Relaxed structures: Ca2PtPd3Al4

One point defect at a time was put into Ca2PtPd3Al4: Ca-on-Al antisite (site 3 of 3); Pt vacancy; Pd-on-Pt antisite. The perfect cell has 40 atoms. Its lattice was held, and the atoms relaxed.

Ca2PtPd3Al4 (P-4m2), relaxed in r2SCAN+rVV10:
{"group": "P-4m2", "cell": {"a": 4.333, "c": 9.955}, "sites": [["Al", "1c", 0.5, 0.5, 0.5], ["Al", "1d", 0, 0, 0.5], ["Al", "2g", 0, 0.5, 0.1223], ["Ca", "2g", 0, 0.5, 0.7568], ["Pd", "1a", 0, 0, 0], ["Pd", "2g", 0, 0.5, 0.3695], ["Pt", "1b", 0.5, 0.5, 0]]}

A neutral Ca-on-Al antisite (site 3 of 3) in Ca2PtPd3Al4 (P-4m2), 40-atom cell, relaxed in r2SCAN:
40
Lattice="8.6959 0 0 0 8.6959 0 4.3479 -4.3479 9.975" pbc="T T T"
Pd 8.696 4.379 0.038
Pt 2.158 6.522 0.042
Pt 6.537 6.522 0.042
Pd 8.696 8.664 0.038
Pt 2.115 2.174 0.108
Pt 6.581 2.174 0.108
Pd 4.348 4.388 0.069
Pd 4.348 8.656 0.069
Al 2.178 -0.003 1.251
Al 6.518 -0.003 1.251
Al 2.178 4.351 1.251
Al 6.518 4.351 1.251
Ca 4.348 2.174 2.442
Ca 8.696 2.174 2.4
Ca 4.348 6.522 2.404
Ca 8.696 6.522 2.49
Pd 2.164 -0.015 3.707
Pd 6.531 -0.015 3.707
Pd 2.164 4.363 3.707
Pd 6.531 4.363 3.707
Al 2.352 -2.174 4.994
Al 6.344 -2.174 4.994
Al 4.348 -0.022 4.969
Al 8.696 0.177 4.986
Al 6.545 2.174 4.969
Al 10.847 2.174 4.969
Al 8.696 4.171 4.986
Al 4.348 4.37 4.969
Pd 8.696 -2.174 5.656
Pd 4.348 2.174 6.259
Pd 4.348 -2.174 6.415
Pd 8.696 2.174 6.403
Ca 6.408 0.119 7.53
Ca 10.984 0.119 7.53
Ca 6.408 4.229 7.53
Ca 10.984 4.229 7.53
Ca 8.696 -2.174 8.38
Al 4.348 -2.174 8.838
Al 4.348 2.174 8.78
Al 8.696 2.174 8.825

A neutral Ca-on-Al antisite (site 3 of 3) in Ca2PtPd3Al4 (P-4m2), 40-atom cell, relaxed in PBEsol:
40
Lattice="8.6332 0 0 0 8.6332 0 4.3166 -4.3166 9.9683" pbc="T T T"
Pd 8.633 4.35 0.035
Pt 2.139 6.475 0.041
Pt 6.494 6.475 0.041
Pd 8.633 8.599 0.035
Pd 4.317 -0.021 0.066
Pt 2.118 2.158 0.103
Pt 6.515 2.158 0.103
Pd 4.317 4.338 0.066
Al 2.161 -0.005 1.265
Al 6.472 -0.005 1.265
Al 2.161 4.321 1.265
Al 6.472 4.321 1.265
Ca 4.317 2.158 2.441
Ca 8.633 2.158 2.391
Ca 4.317 6.475 2.398
Ca 8.633 6.475 2.491
Pd 2.151 -0.012 3.704
Pd 6.482 -0.012 3.704
Pd 2.151 4.329 3.704
Pd 6.482 4.329 3.704
Al 2.335 -2.158 4.984
Al 6.298 -2.158 4.984
Al 4.317 -0.024 4.973
Al 8.633 0.176 4.974
Al 6.499 2.158 4.971
Al 10.767 2.158 4.971
Al 8.633 4.141 4.974
Al 4.317 4.34 4.973
Pd 8.633 -2.158 5.668
Pd 4.317 2.158 6.253
Pd 4.317 -2.158 6.417
Pd 8.633 2.158 6.405
Ca 6.366 0.114 7.526
Ca 10.9 0.114 7.526
Ca 6.366 4.203 7.526
Ca 10.9 4.203 7.526
Ca 8.633 -2.158 8.36
Al 4.317 2.158 8.747
Al 4.317 -2.158 8.831
Al 8.633 2.158 8.819

A neutral Ca-on-Al antisite (site 3 of 3) in Ca2PtPd3Al4 (P-4m2), 40-atom cell, relaxed in r2SCAN+rVV10:
40
Lattice="8.6654 0 0 0 8.6654 0 4.3327 -4.3327 9.9549" pbc="T T T"
Pd 8.665 4.364 0.045
Pd 8.665 8.634 0.045
Pd 4.333 -0.016 0.055
Pt 2.126 2.166 0.093
Pt 6.54 2.166 0.093
Pd 4.333 4.348 0.055
Pt 2.149 6.499 0.051
Pt 6.517 6.499 0.051
Al 2.175 0.002 1.254
Al 6.491 0.002 1.254
Al 2.175 4.331 1.254
Al 6.491 4.331 1.254
Ca 4.333 2.166 2.441
Ca 8.665 2.166 2.39
Ca 4.333 6.499 2.394
Ca 8.665 6.499 2.484
Pd 2.153 -0.017 3.7
Pd 6.512 -0.017 3.7
Pd 2.153 4.35 3.7
Pd 6.512 4.35 3.7
Al 2.356 -2.166 4.987
Al 6.31 -2.166 4.987
Al 4.333 -0.021 4.96
Al 8.665 0.189 4.981
Al 6.522 2.166 4.961
Al 10.809 2.166 4.961
Al 8.665 4.143 4.981
Al 4.333 4.353 4.96
Pd 8.665 -2.166 5.601
Pd 4.333 2.166 6.252
Pd 4.333 -2.166 6.418
Pd 8.665 2.166 6.411
Ca 6.385 0.119 7.521
Ca 10.946 0.119 7.521
Ca 6.385 4.214 7.521
Ca 10.946 4.214 7.521
Ca 8.665 -2.166 8.311
Al 4.333 -2.166 8.829
Al 4.333 2.166 8.759
Al 8.665 2.166 8.822

A neutral Pt vacancy in Ca2PtPd3Al4 (P-4m2), 40-atom cell, relaxed in r2SCAN:
{"group": "I-4m2", "cell": {"a": 8.696, "c": 19.95}, "sites": [["Al", "2c", 0, 0.5, 0.25], ["Al", "2d", 0, 0.5, 0.75], ["Al", "4e", 0, 0, 0.2452], ["Al", "8h", 0.2429, 0.2571, 0.75], ["Al", "8i", 0, 0.2321, 0.951], ["Al", "8i", 0, 0.2467, 0.4354], ["Ca", "8i", 0, 0.2542, 0.1225], ["Ca", "8i", 0, 0.2566, 0.6194], ["Pd", "8g", 0.2429, 0.2429, 0.5], ["Pd", "8i", 0, 0.2465, 0.3111], ["Pd", "8i", 0, 0.2497, 0.8228], ["Pt", "2b", 0, 0, 0.5], ["Pt", "4f", 0, 0.5, 0.0048]]}

A neutral Pt vacancy in Ca2PtPd3Al4 (P-4m2), 40-atom cell, relaxed in PBEsol:
{"group": "I-4m2", "cell": {"a": 8.633, "c": 19.937}, "sites": [["Al", "2c", 0, 0.5, 0.25], ["Al", "2d", 0, 0.5, 0.75], ["Al", "4e", 0, 0, 0.244], ["Al", "8h", 0.2418, 0.2582, 0.75], ["Al", "8i", 0, 0.2236, 0.9527], ["Al", "8i", 0, 0.247, 0.4343], ["Ca", "8i", 0, 0.2557, 0.1228], ["Ca", "8i", 0, 0.2581, 0.6186], ["Pd", "8g", 0.2412, 0.2412, 0.5], ["Pd", "8i", 0, 0.2455, 0.3107], ["Pd", "8i", 0, 0.2506, 0.8242], ["Pt", "2b", 0, 0, 0.5], ["Pt", "4f", 0, 0.5, 0.0044]]}

A neutral Pt vacancy in Ca2PtPd3Al4 (P-4m2), 40-atom cell, relaxed in r2SCAN+rVV10:
{"group": "I-4m2", "cell": {"a": 8.665, "c": 19.91}, "sites": [["Al", "2a", 0, 0, 0], ["Al", "2b", 0, 0, 0.5], ["Al", "4f", 0, 0.5, 0.5051], ["Al", "8g", 0.2425, 0.2425, 0.5], ["Al", "8i", 0, 0.2532, 0.185], ["Al", "8i", 0, 0.2711, 0.7017], ["Ca", "8i", 0, 0.2427, 0.3691], ["Ca", "8i", 0, 0.2453, 0.8727], ["Pd", "8h", 0.2423, 0.2577, 0.25], ["Pd", "8i", 0, 0.2501, 0.5735], ["Pd", "8i", 0, 0.2538, 0.0611], ["Pt", "2c", 0, 0.5, 0.25], ["Pt", "4e", 0, 0, 0.2454]]}

A neutral Pd-on-Pt antisite in Ca2PtPd3Al4 (P-4m2), 40-atom cell, relaxed in r2SCAN:
{"group": "I-4m2", "cell": {"a": 8.696, "c": 19.95}, "sites": [["Al", "2a", 0, 0, 0], ["Al", "2b", 0, 0, 0.5], ["Al", "4f", 0, 0.5, 0.5004], ["Al", "8g", 0.2494, 0.2494, 0.5], ["Al", "8i", 0, 0.2485, 0.6892], ["Al", "8i", 0, 0.2506, 0.1891], ["Ca", "8i", 0, 0.2489, 0.8718], ["Ca", "8i", 0, 0.2505, 0.3717], ["Pd", "2d", 0, 0.5, 0.75], ["Pd", "8h", 0.2493, 0.2507, 0.75], ["Pd", "8i", 0, 0.2502, 0.0649], ["Pd", "8i", 0, 0.2504, 0.5655], ["Pt", "2c", 0, 0.5, 0.25], ["Pt", "4e", 0, 0, 0.2494]]}

A neutral Pd-on-Pt antisite in Ca2PtPd3Al4 (P-4m2), 40-atom cell, relaxed in PBEsol:
{"group": "I-4m2", "cell": {"a": 8.633, "c": 19.937}, "sites": [["Al", "2a", 0, 0, 0], ["Al", "2b", 0, 0, 0.5], ["Al", "4f", 0, 0.5, 0.5004], ["Al", "8g", 0.2494, 0.2494, 0.5], ["Al", "8i", 0, 0.249, 0.6887], ["Al", "8i", 0, 0.2506, 0.1883], ["Ca", "8i", 0, 0.2488, 0.8717], ["Ca", "8i", 0, 0.2503, 0.3715], ["Pd", "2d", 0, 0.5, 0.75], ["Pd", "8h", 0.2496, 0.2504, 0.75], ["Pd", "8i", 0, 0.2502, 0.0649], ["Pd", "8i", 0, 0.2503, 0.5656], ["Pt", "2c", 0, 0.5, 0.25], ["Pt", "4e", 0, 0, 0.2494]]}

A neutral Pd-on-Pt antisite in Ca2PtPd3Al4 (P-4m2), 40-atom cell, relaxed in r2SCAN+rVV10:
{"group": "I-4m2", "cell": {"a": 8.665, "c": 19.91}, "sites": [["Al", "2c", 0, 0.5, 0.25], ["Al", "2d", 0, 0.5, 0.75], ["Al", "4e", 0, 0, 0.2496], ["Al", "8h", 0.2494, 0.2506, 0.75], ["Al", "8i", 0, 0.2494, 0.4387], ["Al", "8i", 0, 0.2514, 0.9391], ["Ca", "8i", 0, 0.2496, 0.6217], ["Ca", "8i", 0, 0.2511, 0.1219], ["Pd", "2a", 0, 0, 0], ["Pd", "8g", 0.2494, 0.2494, 0], ["Pd", "8i", 0, 0.2496, 0.8157], ["Pd", "8i", 0, 0.2498, 0.315], ["Pt", "2b", 0, 0, 0.5], ["Pt", "4f", 0, 0.5, 0.0006]]}
